Relaxed structures: TiNbMoSi6

In TiNbMoSi6, a fraction x of the Nb atoms was replaced by Ta. Every composition used one cell of 18 atoms with 2 of these sites, and the atoms and the lattice relaxed.

TiTaMoSi6 (P2), relaxed in PBEsol (VASP):
{"group": "P2", "cell": {"a": 4.686, "b": 6.494, "c": 4.697, "beta": 119.77}, "sites": [["Mo", "1c", 0.5, 0.167, 0], ["Si", "2e", 0.1615, 0.1696, 0.3276], ["Si", "2e", 0.1619, 0.8337, 0.8389], ["Si", "2e", 0.3127, 0.4964, 0.1543], ["Ta", "1d", 0.5, 0.831, 0.5], ["Ti", "1b", 0, 0.5026, 0.5]]}
